Computed properties of CaPbSn2Te2S2 (Imma)

This crystal was built from CaPbSn2Te4 (P2/m) by rearranging the Sn and Pb atoms into a pattern of space group Imma, then replacing 50% of the Te by S in an ordered pattern.

Method
r2SCAN: meta-GGA DFT (VASP), gave the structure
HSE06: hybrid DFT (VASP), at the r2SCAN geometry
PBEsol: plane-wave DFT (VASP), relaxed for itself

Computing times, on virtual CPUs of a shared Intel Xeon server
Method | k-points | One run
r2SCAN (VASP) | 4×4×4 | not given
r2SCAN (GPAW) | 4×4×4 | 26 min on 8 CPUs
PBEsol (VASP) | 4×4×4 | not given
TASK (GPAW) | 4×4×4 | 21 min on 8 CPUs
HSE06 (VASP) | 2×2×2 | not given
One run is the wall time to compute the 16-atom cell from scratch, at fixed geometry with those k-points, plus any analysis of its bands, orbitals and charges, which differs between methods.

A machine-learned potential finds that this structure, once disturbed, distorts and gains at least 48 meV per atom. Spin-orbit coupling is left out of the properties listed below, though the crystal holds Pb and Te. The formation energy's elemental references include the S8 molecule.

Structure
The crystal is orthorhombic (Imma). Its primitive cell in extended XYZ format, in Å:
16
Lattice="0 -8.7406 0 7.5724 -4.3703 0.0105 -2.5237 4.3703 7.1395" pbc="T T T"
Ca 0 0 0
Ca 0 -4.37 0
Sn -1.262 2.185 3.57
Sn 2.524 0 3.575
Sn 2.524 -4.37 3.575
Sn 3.786 -2.185 0.005
Pb -1.262 -2.185 3.57
Pb 3.786 -6.555 0.005
Te -0.01 0.049 5.364
Te -0.01 -4.419 5.364
Te 5.058 -8.789 1.786
Te 5.058 -4.321 1.786
S 1.194 -6.555 1.763
S 1.262 -2.185 1.715
S 3.786 -6.555 5.435
S 3.855 -2.185 5.387

Properties
Property | r2SCAN | HSE06 | PBEsol
Band gap (eV) | 0.23 | 0.41 | 0.00
Formation energy (eV/atom) | −0.742 | n/a | −0.667
Volume per atom (Å³) | 29.55 | n/a | 28.47

The r2SCAN gap is so narrow that the bands may be crossed or inverted. TASK in the program GPAW disagrees on the band gap, giving 0.68 eV.

Stability
At 0 K, the machine-learned potential MACE-MPA-0 finds it unstable, with imaginary vibration at the zone centre (down to 105i cm⁻¹).